Computed properties of AgCuPdBi (F-43m)

This crystal was modelled from AgCuNiSn (F-43m; itself made from Ni2CuSn by substitution) by replacing Ni by Au, then replacing Au by Pd, then replacing Sn by Al, then replacing Al by Bi.

We optimised the atoms and lattice with plane-wave r2SCAN in VASP, keeping the symmetry. For comparison we relaxed it with PBEsol (VASP), the machine-learned potential PET-MAD-S 1.6 and LAK (VASP).

Computing times, on virtual CPUs of a shared Intel Xeon server
Method | k-points | One run
r2SCAN (VASP) | 10×10×10 | not given
r2SCAN (GPAW) | 10×10×10 | 2.3 min on 6 CPUs
PBEsol (VASP) | 10×10×10 | not given
LAK (VASP) | 10×10×10 | not given
PET-MAD-S 1.6 | n/a | under 1 s on 1 CPU
One run is the wall time to compute the 4-atom cell from scratch, at fixed geometry with those k-points, plus any analysis of its bands, orbitals and charges, which differs between methods.

A machine-learned potential finds that this structure, once disturbed, distorts and gains at least 77 meV per atom. The Fermi velocity is from interpolated bands, which at times puts it 10 to 20% too low. The density of states is a broadened average over interpolated bands, and can be 20% or more from the value at the Fermi level itself.

The crystal is cubic (F-43m). Its primitive cell in POSCAR format:
AgCuPdBi
1.0
0 3.3023 3.3023
3.3023 0 3.3023
3.3023 3.3023 0
Pd Cu Ag Bi
1 1 1 1
Direct
0.75 0.75 0.75
0 0 0
0.25 0.25 0.25
0.5 0.5 0.5

Property | Method and value
Formation energy (eV/atom) | r2SCAN gives 0.090, PBEsol gives 0.053, PET-MAD-S 1.6 gives 0.118, LAK gives 0.134
Volume per atom (Å³) | r2SCAN gives 18.01, PBEsol gives 17.48, PET-MAD-S 1.6 gives 18.02, LAK gives 19.73
Density of states at E_F (states/eV per atom) | r2SCAN gives 0.28, PBEsol gives 0.27, LAK gives 0.29
Highest phonon at Γ (cm⁻¹) | r2SCAN gives 123, PBEsol gives 131, PET-MAD-S 1.6 gives 116
Mean Fermi velocity (10⁵ m/s) | r2SCAN gives 8.1, PBEsol gives 7.9, LAK gives 7.9

It has no band gap in r2SCAN.

At 0 K, r2SCAN finds no imaginary vibration at the zone centre, though PBEsol finds almost no stiffness against one strain. In r2SCAN it is unstable against its elements.